Relaxed structures: La6Sn3N2

In La6Sn3N2, a fraction x of the La atoms was replaced by Y. Every composition used one cell of 11 atoms with 6 of these sites, and the atoms and the lattice relaxed.

La4Y2Sn3N2 (Imm2), relaxed in PBEsol (VASP):
{"group": "Imm2", "cell": {"a": 4.821, "b": 4.834, "c": 25.661}, "sites": [["La", "2a", 0, 0, 0.4117], ["La", "2a", 0, 0, 0.5828], ["La", "2a", 0, 0, 0.9165], ["La", "2b", 0, 0.5, 0.6957], ["N", "2b", 0, 0.5, 0.3904], ["N", "2b", 0, 0.5, 0.6045], ["Sn", "2b", 0, 0.5, 0.0027], ["Sn", "2b", 0, 0.5, 0.178], ["Sn", "2b", 0, 0.5, 0.8234], ["Y", "2a", 0, 0, 0.0894], ["Y", "2b", 0, 0.5, 0.3048]]}

La2Y4Sn3N2 (I-4m2), relaxed in PBEsol (VASP):
{"group": "I-4m2", "cell": {"a": 4.745, "c": 25.157}, "sites": [["La", "4f", 0, 0.5, 0.0814], ["N", "4e", 0, 0, 0.3932], ["Sn", "2a", 0, 0, 0], ["Sn", "4e", 0, 0, 0.1794], ["Y", "4e", 0, 0, 0.3051], ["Y", "4f", 0, 0.5, 0.5922]]}

LaY5Sn3N2 (Imm2), relaxed in PBEsol (VASP):
{"group": "Imm2", "cell": {"a": 4.686, "b": 4.694, "c": 24.907}, "sites": [["La", "2a", 0, 0, 0.0808], ["N", "2b", 0, 0.5, 0.3969], ["N", "2b", 0, 0.5, 0.6057], ["Sn", "2b", 0, 0.5, 0.18], ["Sn", "2b", 0, 0.5, 0.8222], ["Sn", "2b", 0, 0.5, 0.9961], ["Y", "2a", 0, 0, 0.4152], ["Y", "2a", 0, 0, 0.5891], ["Y", "2a", 0, 0, 0.9117], ["Y", "2b", 0, 0.5, 0.3074], ["Y", "2b", 0, 0.5, 0.695]]}

Y6Sn3N2 (I4/mmm), relaxed in PBEsol (VASP):
{"group": "I4/mmm", "cell": {"a": 4.638, "c": 24.606}, "sites": [["N", "4e", 0, 0, 0.3983], ["Sn", "2a", 0, 0, 0], ["Sn", "4e", 0, 0, 0.1782], ["Y", "4e", 0, 0, 0.3074], ["Y", "8g", 0, 0.5, 0.0846]]}
